ZrGa2Al (Fm-3m)

This crystal was derived from ZrCu2Al (Fm-3m) by replacing Cu by Ga.

Method
The geometry is from PBEsol (420 eV cutoff) under symmetry constraints. Values from the machine-learned potential SevenNet-l3i5 follow a separate relaxation.

Computing times, on virtual CPUs of a shared Intel Xeon (Granite Rapids) server
Method | k-points | One run
PBEsol | 10×10×10 | 11 s on 1 CPU
r2SCAN | 10×10×10 | 10 s on 1 CPU
SevenNet-l3i5 | n/a | under 1 s on 1 CPU
One run is the wall time to compute the 4-atom cell from scratch, at fixed geometry with those k-points, plus any analysis of its bands, orbitals and charges, which differs between methods.

A machine-learned potential finds that this structure, once disturbed, distorts and gains at least 337 meV per atom. The plasma energy is the unscreened one, from the bands' slopes on the Fermi surface, which was sampled on a fine grid of its own, and not on the k-mesh. It is not the plasmon's energy, which is shifted by transitions between bands. Among metals that have been measured, Drude fits to optical data mostly come within 10% of such values for simple and noble metals. They are up to about 40% lower for transition metals and their compounds, and lower still for strongly correlated ones. The product ρλ of resistivity and mean free path follows from the Fermi surface alone, which was sampled on a fine grid of its own, and not on the k-mesh. It assumes one mean free path λ for all electrons, and gives neither ρ nor λ by itself. The smaller it is, the less resistivity a thin film's or wire's surfaces add. As a guide to real films it is rough: among metals that have been measured, fits to resistivity against thickness match it for some, and are larger for most, at times tenfold.

Properties
Formation energy (eV/atom): PBEsol gives −0.070, SevenNet-l3i5 gives −0.199
Volume per atom (Å³): PBEsol gives 17.59, SevenNet-l3i5 gives 18.07
Drude plasma energy (mean over directions), in eV: PBEsol gives 6.24
Resistivity times mean free path, ρλ (mean over directions), in 10⁻¹⁶ Ω m²: PBEsol gives 7.74

It has no band gap in PBEsol.

Stability
At 0 K, PBEsol finds it unstable against strain.

Structure
The crystal is cubic (Fm-3m). Its primitive cell in JSON:
{"lattice_angstrom": [[0.0, 3.2766, 3.2766], [3.2766, 0.0, 3.2766], [3.2766, 3.2766, 0.0]], "species": ["Al", "Ga", "Ga", "Zr"], "fractional": [[0.0, 0.0, 0.0], [0.75, 0.75, 0.75], [0.25, 0.25, 0.25], [0.5, 0.5, 0.5]]}